Relaxed structures: Sc4C3

In Sc4C3, one C atom in 12 was replaced by Ge, As or Sb. All runs used one cell of 28 atoms, in which the atoms and the lattice relaxed.

Sc4C3 (I-43d), relaxed in r2SCAN+D3(BJ)-ATM:
{"group": "I-43d", "cell": {"a": 7.176}, "sites": [["C", "12a", 0, 0.25, 0.375], ["Sc", "16c", 0.0498, 0.0498, 0.0498]]}

Ge substituting for C in Sc4C3 (I-43d), 1 in 12, relaxed in r2SCAN:
{"group": "P-4", "cell": {"a": 7.357, "c": 7.284}, "sites": [["C", "1b", 0, 0, 0.5], ["C", "2g", 0, 0.5, 0.2456], ["C", "4h", 0.1038, 0.7485, 0.8707], ["C", "4h", 0.2474, 0.36, 0.6187], ["Ge", "1c", 0.5, 0.5, 0], ["Sc", "4h", 0.0445, 0.7989, 0.1711], ["Sc", "4h", 0.0491, 0.7088, 0.5702], ["Sc", "4h", 0.1764, 0.4457, 0.9068], ["Sc", "4h", 0.2913, 0.4578, 0.3291]]}

Ge substituting for C in Sc4C3 (I-43d), 1 in 12, relaxed in PBEsol:
{"group": "P-4", "cell": {"a": 7.279, "c": 7.202}, "sites": [["C", "1b", 0, 0, 0.5], ["C", "2g", 0, 0.5, 0.2462], ["C", "4h", 0.1085, 0.7487, 0.8712], ["C", "4h", 0.2476, 0.3596, 0.62], ["Ge", "1c", 0.5, 0.5, 0], ["Sc", "4h", 0.0472, 0.8006, 0.1738], ["Sc", "4h", 0.0516, 0.706, 0.5688], ["Sc", "4h", 0.1746, 0.4424, 0.9109], ["Sc", "4h", 0.2934, 0.4541, 0.3277]]}

Ge substituting for C in Sc4C3 (I-43d), 1 in 12, relaxed in r2SCAN+D3(BJ)-ATM:
{"group": "P-4", "cell": {"a": 7.324, "c": 7.251}, "sites": [["C", "1b", 0, 0, 0.5], ["C", "2g", 0, 0.5, 0.2461], ["C", "4h", 0.1061, 0.7486, 0.871], ["C", "4h", 0.2473, 0.3607, 0.6192], ["Ge", "1c", 0.5, 0.5, 0], ["Sc", "4h", 0.0456, 0.7995, 0.1721], ["Sc", "4h", 0.05, 0.7076, 0.5698], ["Sc", "4h", 0.1759, 0.4445, 0.9086], ["Sc", "4h", 0.2923, 0.4564, 0.3285]]}

As substituting for C in Sc4C3 (I-43d), 1 in 12, spin-polarized, relaxed in r2SCAN:
{"group": "P-4", "cell": {"a": 7.354, "c": 7.25}, "sites": [["As", "1c", 0.5, 0.5, 0], ["C", "1b", 0, 0, 0.5], ["C", "2g", 0, 0.5, 0.2476], ["C", "4h", 0.1079, 0.7469, 0.8723], ["C", "4h", 0.2492, 0.3571, 0.6197], ["Sc", "4h", 0.0435, 0.7985, 0.1726], ["Sc", "4h", 0.0497, 0.7077, 0.5704], ["Sc", "4h", 0.1745, 0.4398, 0.9075], ["Sc", "4h", 0.2915, 0.4556, 0.3297]]}

As substituting for C in Sc4C3 (I-43d), 1 in 12, spin-polarized, relaxed in PBEsol:
{"group": "P-4", "cell": {"a": 7.274, "c": 7.174}, "sites": [["As", "1c", 0.5, 0.5, 0], ["C", "1b", 0, 0, 0.5], ["C", "2g", 0, 0.5, 0.2475], ["C", "4h", 0.1111, 0.7473, 0.8727], ["C", "4h", 0.249, 0.3583, 0.6207], ["Sc", "4h", 0.046, 0.8004, 0.1752], ["Sc", "4h", 0.052, 0.7048, 0.569], ["Sc", "4h", 0.1732, 0.4377, 0.9115], ["Sc", "4h", 0.2938, 0.4527, 0.3279]]}

As substituting for C in Sc4C3 (I-43d), 1 in 12, spin-polarized, relaxed in r2SCAN+D3(BJ)-ATM:
{"group": "P-4", "cell": {"a": 7.317, "c": 7.223}, "sites": [["As", "1c", 0.5, 0.5, 0], ["C", "1b", 0, 0, 0.5], ["C", "2g", 0, 0.5, 0.2475], ["C", "4h", 0.1095, 0.7473, 0.8726], ["C", "4h", 0.249, 0.3593, 0.6202], ["Sc", "4h", 0.0445, 0.7993, 0.1736], ["Sc", "4h", 0.0504, 0.7062, 0.5701], ["Sc", "4h", 0.174, 0.4392, 0.9093], ["Sc", "4h", 0.2928, 0.4544, 0.3289]]}

Sb substituting for C in Sc4C3 (I-43d), 1 in 12, relaxed in r2SCAN:
{"group": "P-4", "cell": {"a": 7.483, "c": 7.271}, "sites": [["C", "1b", 0, 0, 0.5], ["C", "2g", 0, 0.5, 0.2474], ["C", "4h", 0.1005, 0.7465, 0.8709], ["C", "4h", 0.2484, 0.3396, 0.616], ["Sb", "1c", 0.5, 0.5, 0], ["Sc", "4h", 0.041, 0.7966, 0.1709], ["Sc", "4h", 0.0496, 0.7155, 0.5691], ["Sc", "4h", 0.1666, 0.4353, 0.8968], ["Sc", "4h", 0.2822, 0.46, 0.3356]]}

Sb substituting for C in Sc4C3 (I-43d), 1 in 12, relaxed in PBEsol:
{"group": "P-4", "cell": {"a": 7.392, "c": 7.193}, "sites": [["C", "1b", 0, 0, 0.5], ["C", "2g", 0, 0.5, 0.2467], ["C", "4h", 0.1062, 0.7472, 0.8715], ["C", "4h", 0.248, 0.3416, 0.618], ["Sb", "1c", 0.5, 0.5, 0], ["Sc", "4h", 0.0435, 0.7986, 0.1738], ["Sc", "4h", 0.0518, 0.7119, 0.5683], ["Sc", "4h", 0.1651, 0.4325, 0.9028], ["Sc", "4h", 0.2851, 0.4563, 0.3337]]}

Sb substituting for C in Sc4C3 (I-43d), 1 in 12, relaxed in r2SCAN+D3(BJ)-ATM:
{"group": "P-4", "cell": {"a": 7.444, "c": 7.241}, "sites": [["C", "1b", 0, 0, 0.5], ["C", "2g", 0, 0.5, 0.247], ["C", "4h", 0.1032, 0.747, 0.8711], ["C", "4h", 0.2482, 0.3415, 0.6169], ["Sb", "1c", 0.5, 0.5, 0], ["Sc", "4h", 0.042, 0.7975, 0.172], ["Sc", "4h", 0.0505, 0.7139, 0.569], ["Sc", "4h", 0.166, 0.4343, 0.8993], ["Sc", "4h", 0.2835, 0.4585, 0.3347]]}
